Relaxed structures: Al3B5N8

In Al3B5N8, every N atom was replaced by P, As or Sb. Each began in the structure of Al3B5N8, and the atoms and the lattice relaxed within its symmetry.

Al3B5P8 (P3m1), unstable to distortion according to a learned potential, relaxed in r2SCAN+D3(BJ) (VASP):
{"group": "P3m1", "cell": {"a": 3.254, "c": 27.832}, "sites": [["Al", "1a", 0, 0, 0.1546], ["Al", "1a", 0, 0, 0.5307], ["Al", "1a", 0, 0, 0.6394], ["B", "1a", 0, 0, 0.0757], ["B", "1a", 0, 0, 0.3231], ["B", "1a", 0, 0, 0.4541], ["B", "1a", 0, 0, 0.8139], ["B", "1a", 0, 0, 0.9435], ["P", "1b", "1/3", "2/3", 0.2042], ["P", "1b", "1/3", "2/3", 0.4436], ["P", "1b", "1/3", "2/3", 0.6923], ["P", "1b", "1/3", "2/3", 0.944], ["P", "1c", "2/3", "1/3", 0.0659], ["P", "1c", "2/3", "1/3", 0.3232], ["P", "1c", "2/3", "1/3", 0.5782], ["P", "1c", "2/3", "1/3", 0.8136]]}

Al3B5As8 (P3m1), unstable to distortion according to a learned potential, relaxed in r2SCAN+D3(BJ) (VASP):
{"group": "P3m1", "cell": {"a": 3.413, "c": 26.588}, "sites": [["Al", "1a", 0, 0, 0.1359], ["Al", "1a", 0, 0, 0.5439], ["Al", "1a", 0, 0, 0.6627], ["As", "1b", "1/3", "2/3", 0.1921], ["As", "1b", "1/3", "2/3", 0.4467], ["As", "1b", "1/3", "2/3", 0.7213], ["As", "1b", "1/3", "2/3", 0.9342], ["As", "1c", "2/3", "1/3", 0.0353], ["As", "1c", "2/3", "1/3", 0.3225], ["As", "1c", "2/3", "1/3", 0.5971], ["As", "1c", "2/3", "1/3", 0.8164], ["B", "1a", 0, 0, 0.0556], ["B", "1a", 0, 0, 0.322], ["B", "1a", 0, 0, 0.465], ["B", "1a", 0, 0, 0.841], ["B", "1a", 0, 0, 0.9082]]}

Al3B5Sb8 (P3m1), unstable to distortion according to a learned potential, relaxed in r2SCAN+D3(BJ) (VASP):
{"group": "P3m1", "cell": {"a": 3.72, "c": 28.062}, "sites": [["Al", "1a", 0, 0, 0.1352], ["Al", "1a", 0, 0, 0.5382], ["Al", "1a", 0, 0, 0.6624], ["B", "1a", 0, 0, 0.0608], ["B", "1a", 0, 0, 0.3166], ["B", "1a", 0, 0, 0.4646], ["B", "1a", 0, 0, 0.8451], ["B", "1a", 0, 0, 0.9046], ["Sb", "1b", "1/3", "2/3", 0.1961], ["Sb", "1b", "1/3", "2/3", 0.4415], ["Sb", "1b", "1/3", "2/3", 0.724], ["Sb", "1b", "1/3", "2/3", 0.9374], ["Sb", "1c", "2/3", "1/3", 0.0352], ["Sb", "1c", "2/3", "1/3", 0.3277], ["Sb", "1c", "2/3", "1/3", 0.5964], ["Sb", "1c", "2/3", "1/3", 0.8141]]}

Al3B5Sb8 (P3m1), unstable to distortion according to a learned potential, relaxed in PBE+D3(BJ) (VASP):
{"group": "P3m1", "cell": {"a": 3.703, "c": 27.635}, "sites": [["Al", "1a", 0, 0, 0.1392], ["Al", "1a", 0, 0, 0.5325], ["Al", "1a", 0, 0, 0.661], ["B", "1a", 0, 0, 0.064], ["B", "1a", 0, 0, 0.3304], ["B", "1a", 0, 0, 0.4577], ["B", "1a", 0, 0, 0.8466], ["B", "1a", 0, 0, 0.9067], ["Sb", "1b", "1/3", "2/3", 0.202], ["Sb", "1b", "1/3", "2/3", 0.4334], ["Sb", "1b", "1/3", "2/3", 0.725], ["Sb", "1b", "1/3", "2/3", 0.9401], ["Sb", "1c", "2/3", "1/3", 0.0375], ["Sb", "1c", "2/3", "1/3", 0.315], ["Sb", "1c", "2/3", "1/3", 0.5939], ["Sb", "1c", "2/3", "1/3", 0.8149]]}
